Relaxed structures: MgCd4HgS6

One point defect at a time was put into MgCd4HgS6: S vacancy (site 2 of 6); S vacancy (site 4 of 6). The perfect cell has 36 atoms. Its lattice was held, and the atoms relaxed.

A neutral S vacancy (site 2 of 6) in MgCd4HgS6 (Cm), 36-atom cell, relaxed in HSE06:
35
Lattice="-2.5774 0 9.501 -7.6376 -6.2284 0.0016 7.6376 -6.2284 -0.0016" pbc="T T T"
Cd 3.992 -7.853 0.275
Cd 3.992 -4.604 0.275
Cd -3.559 -6.228 0.48
Cd 0.503 -10.348 1.045
Cd 0.503 -2.109 1.045
Cd 0.413 -6.228 1.098
S 1.819 -8.271 1.701
S -5.84 -6.228 1.712
S 1.819 -4.186 1.701
S -1.799 -10.375 2.139
S -1.799 -2.082 2.139
S -1.804 -6.228 2.33
Cd 5.762 -6.228 3.546
Cd -1.902 -8.351 3.744
Cd -1.902 -4.106 3.744
Hg -5.185 -6.228 4.144
Hg 2.159 -8.26 4.226
Hg 2.159 -4.196 4.226
S 3.572 -6.228 4.906
S -4.146 -8.342 5.012
S -4.146 -4.114 5.012
S -0.036 -8.157 5.526
S -0.036 -4.3 5.526
S -7.899 -6.228 5.581
Mg 5.045 -6.228 6.829
Cd -0.067 -10.252 6.915
Cd -0.067 -2.205 6.915
Mg -3.715 -8.306 7.449
Cd 0.046 -6.228 7.375
Mg -3.715 -4.151 7.449
S -2.427 -10.339 8.017
S -2.427 -2.117 8.017
S -2.518 -6.228 8.068
S -5.877 -8.433 8.646
S -5.877 -4.024 8.646

A neutral S vacancy (site 2 of 6) in MgCd4HgS6 (Cm), 36-atom cell, relaxed in PBEsol:
35
Lattice="-2.562 0 9.4116 -7.572 -6.175 0.007 7.572 -6.175 -0.007" pbc="T T T"
Cd 3.955 -7.757 0.252
Cd 3.955 -4.593 0.252
Cd -3.55 -6.175 0.497
Cd 0.504 -10.262 1.045
Cd 0.504 -2.089 1.045
Cd 0.402 -6.175 1.091
S 1.811 -8.194 1.666
S -5.8 -6.175 1.714
S 1.811 -4.156 1.666
S -1.79 -10.278 2.107
S -1.79 -2.072 2.107
S -1.788 -6.175 2.308
Cd 5.719 -6.175 3.491
Cd -1.901 -8.274 3.711
Cd -1.901 -4.076 3.711
Hg 2.134 -8.2 4.175
Hg -5.288 -6.175 4.189
Hg 2.134 -4.15 4.175
S 3.546 -6.175 4.829
S -4.121 -8.268 4.957
S -4.121 -4.082 4.957
S -0.041 -8.071 5.476
S -7.764 -6.175 5.489
S -0.041 -4.279 5.476
Cd -0.058 -10.161 6.843
Mg 4.978 -6.175 6.766
Cd -0.058 -2.189 6.843
Cd 0.073 -6.175 7.331
Mg -3.684 -8.232 7.383
Mg -3.684 -4.118 7.383
S -2.386 -10.249 7.946
S -2.386 -2.101 7.946
S -2.466 -6.175 7.99
S -5.838 -8.367 8.589
S -5.838 -3.983 8.589

A neutral S vacancy (site 2 of 6) in MgCd4HgS6 (Cm), 36-atom cell, relaxed in r2SCAN:
35
Lattice="-2.5784 0 9.4929 -7.6317 -6.2213 0.004 7.6317 -6.2213 -0.004" pbc="T T T"
Cd 3.999 -7.813 0.248
Cd 3.999 -4.63 0.248
Cd -3.567 -6.221 0.488
Cd 0.502 -10.333 1.047
Cd 0.502 -2.109 1.047
Cd 0.401 -6.221 1.099
S 1.828 -8.257 1.677
S -5.844 -6.221 1.715
S 1.828 -4.186 1.677
S -1.805 -10.359 2.13
S -1.805 -2.084 2.13
S -1.808 -6.221 2.335
Cd 5.759 -6.221 3.535
Cd -1.917 -8.344 3.747
Cd -1.917 -4.099 3.747
Hg 2.139 -8.244 4.205
Hg -5.22 -6.221 4.169
Hg 2.139 -4.198 4.205
S 3.574 -6.221 4.904
S -4.152 -8.341 5.019
S -4.152 -4.102 5.019
S -0.047 -8.135 5.527
S -0.047 -4.307 5.527
S -7.872 -6.221 5.567
Mg 5.046 -6.221 6.822
Cd -0.054 -10.237 6.908
Cd -0.054 -2.205 6.908
Cd 0.07 -6.221 7.391
Mg -3.709 -8.297 7.45
Mg -3.709 -4.146 7.45
S -2.421 -10.329 8.01
S -2.421 -2.114 8.01
S -2.506 -6.221 8.057
S -5.869 -8.429 8.652
S -5.869 -4.013 8.652

A neutral S vacancy (site 4 of 6) in MgCd4HgS6 (Cm), 36-atom cell, relaxed in HSE06:
35
Lattice="-2.5774 0 9.501 -7.6376 -6.2284 0.0016 7.6376 -6.2284 -0.0016" pbc="T T T"
Cd -3.459 -6.252 0.5
Cd 4.179 -4.129 0.499
Cd 4.022 -8.305 0.58
Cd 0.619 -10.366 1.026
Cd 0.619 -6.243 1.026
Cd 0.573 -2.076 1.025
S -5.717 -6.242 1.676
S 1.92 -4.138 1.675
S 1.822 -8.305 1.79
S -1.672 -2.076 2.218
S -1.632 -10.419 2.269
S -1.632 -6.19 2.269
Cd -1.668 -8.305 3.677
Cd 5.647 -6.284 3.728
Cd -1.99 -4.096 3.73
Hg -5.203 -6.163 4.214
Hg 2.434 -4.218 4.212
Hg 1.112 -8.305 4.708
S -3.917 -8.305 4.907
S 3.431 -6.384 4.953
S -4.206 -3.996 4.954
S -7.607 -6.256 5.332
S 0.031 -4.124 5.33
Cd -0.151 -2.076 6.838
Cd -0.125 -10.627 6.969
Cd -0.125 -5.982 6.969
Mg -3.632 -8.305 7.343
Mg 3.966 -6.248 7.321
Mg -3.672 -4.133 7.323
S -2.43 -10.388 7.967
S -2.43 -6.221 7.967
S -2.438 -2.076 7.995
S -5.82 -8.305 8.49
S 1.792 -6.253 8.543
S -5.846 -4.128 8.545

A neutral S vacancy (site 4 of 6) in MgCd4HgS6 (Cm), 36-atom cell, relaxed in PBEsol:
35
Lattice="-2.562 0 9.4116 -7.572 -6.175 0.007 7.572 -6.175 -0.007" pbc="T T T"
Cd -3.446 -6.189 0.49
Cd 4.126 -4.103 0.483
Cd 3.955 -8.233 0.608
Cd 0.616 -10.269 1.002
Cd 0.616 -6.198 1.002
Cd 0.563 -2.058 1.022
S -5.679 -6.184 1.663
S 1.893 -4.107 1.656
S 1.782 -8.233 1.868
S -1.619 -10.338 2.247
S -1.619 -6.129 2.247
S -1.665 -2.058 2.21
Cd -1.635 -8.233 3.636
Cd 5.579 -6.23 3.698
Cd -1.993 -4.061 3.705
Hg -5.184 -6.119 4.181
Hg 2.388 -4.173 4.175
Hg 1.14 -8.233 4.733
S -3.883 -8.233 4.841
S 3.354 -6.365 4.895
S -4.218 -3.927 4.902
S -7.558 -6.19 5.292
S 0.014 -4.102 5.285
Cd -0.077 -10.383 6.788
Cd -0.077 -6.084 6.788
Cd -0.152 -2.058 6.782
Mg -3.599 -8.233 7.279
Mg 3.941 -6.185 7.26
Mg -3.631 -4.107 7.267
S -2.363 -10.285 7.878
S -2.363 -6.181 7.878
S -2.408 -2.058 7.93
S -5.781 -8.233 8.422
S 1.762 -6.219 8.474
S -5.81 -4.073 8.481

A neutral S vacancy (site 4 of 6) in MgCd4HgS6 (Cm), 36-atom cell, relaxed in r2SCAN:
35
Lattice="-2.5784 0 9.4929 -7.6317 -6.2213 0.004 7.6317 -6.2213 -0.004" pbc="T T T"
Cd -3.461 -6.237 0.487
Cd 4.171 -4.132 0.483
Cd 3.999 -8.295 0.604
Cd 0.63 -10.345 1.013
Cd 0.63 -6.246 1.013
Cd 0.571 -2.074 1.024
S -5.713 -6.233 1.668
S 1.919 -4.136 1.664
S 1.811 -8.295 1.852
S -1.671 -2.074 2.221
S -1.627 -10.42 2.261
S -1.627 -6.17 2.261
Cd -1.704 -8.295 3.631
Cd 5.628 -6.283 3.734
Cd -2.004 -4.086 3.738
Hg -5.202 -6.141 4.208
Hg 2.429 -4.227 4.204
Hg 1.06 -8.295 4.814
S -3.919 -8.295 4.903
S 3.411 -6.404 4.959
S -4.221 -3.965 4.963
S -7.61 -6.239 5.331
S 0.021 -4.13 5.327
Cd -0.146 -2.074 6.834
Cd -0.097 -10.527 6.898
Cd -0.097 -6.063 6.898
Mg -3.623 -8.295 7.339
Mg 3.973 -6.238 7.325
Mg -3.659 -4.131 7.328
S -2.408 -10.367 7.947
S -2.408 -6.223 7.947
S -2.432 -2.074 7.989
S -5.808 -8.295 8.481
S 1.792 -6.261 8.537
S -5.84 -4.108 8.541
